Orthorhombic HfFe2Sn3 from first principles

HfFe2Sn3 was built from MnFe2Sn3 (Cmmm) by replacing Mn by Hf.

How was it computed?
The geometry is from r2SCAN (VASP, 500 eV cutoff) under symmetry constraints. Values from PBEsol (VASP) and the machine-learned potential PET-OMat-S follow a separate relaxation.

Computing times, on virtual CPUs of a shared Intel Xeon server
Method | k-points | One run
r2SCAN (VASP) | 8×8×8 | not given
r2SCAN (GPAW) | 8×8×8 | 3.7 min on 8 CPUs
PBEsol (VASP) | 8×8×8 | not given
LAK (VASP) | 8×8×8 | not given
TM (VASP) | 8×8×8 | not given
PET-OMat-S | n/a | under 1 s on 1 CPU
PBEsol+DMFT (w2dynamics) | 8×8×8 | not given
One run is the wall time to compute the 6-atom cell from scratch, at fixed geometry with those k-points, plus any analysis of its bands, orbitals and charges, which differs between methods. DMFT's k-points and times are for primitive cells, which can have fewer atoms, and one run covers its bands and all the iterations of its loop.

The properties listed below are for a state with no moment on Fe. The density of states is a broadened average over interpolated bands, and can be 20% or more from the value at the Fermi level itself.

What does the calculation predict?
Property | Method and value
Formation energy (eV/atom) | r2SCAN gives 0.203, PBEsol gives −0.063, PET-OMat-S gives −0.002
Volume per atom (Å³) | r2SCAN gives 19.45, PBEsol gives 19.09, PET-OMat-S gives 20.11
Bulk modulus (GPa) | PET-OMat-S gives 65
Density of states at E_F (states/eV per atom) | r2SCAN gives 0.71, PBEsol gives 0.74

It has no band gap in r2SCAN, and the states at the Fermi level are mainly Fe d. Dynamical mean-field theory (PBEsol+DMFT in w2dynamics; U = 6.6 eV and J = 0.82 eV on Fe d) describes the paramagnet at 600 K. Such results depend on U and J. The paramagnet is a Fermi liquid. It has a mass enhancement of 1.6 and no large unscreened d moment.

What is known of its stability?
At 0 K, PET-OMat-S finds no imaginary vibration in a supercell of 48 atoms. In r2SCAN it is unstable against its elements.

Where are the atoms?
data_HfFe2Sn3
_symmetry_space_group_name_H-M 'Cmmm'
_symmetry_Int_Tables_number 65
_cell_length_a 5.82
_cell_length_b 8.976
_cell_length_c 4.468
_cell_angle_alpha 90
_cell_angle_beta 90
_cell_angle_gamma 90
loop_
_atom_site_label
_atom_site_fract_x
_atom_site_fract_y
_atom_site_fract_z
Hf1 0 0 0
Fe1 0.25 0.25 0
Sn1 0 0.5 0
Sn2 0 0.2013 0.5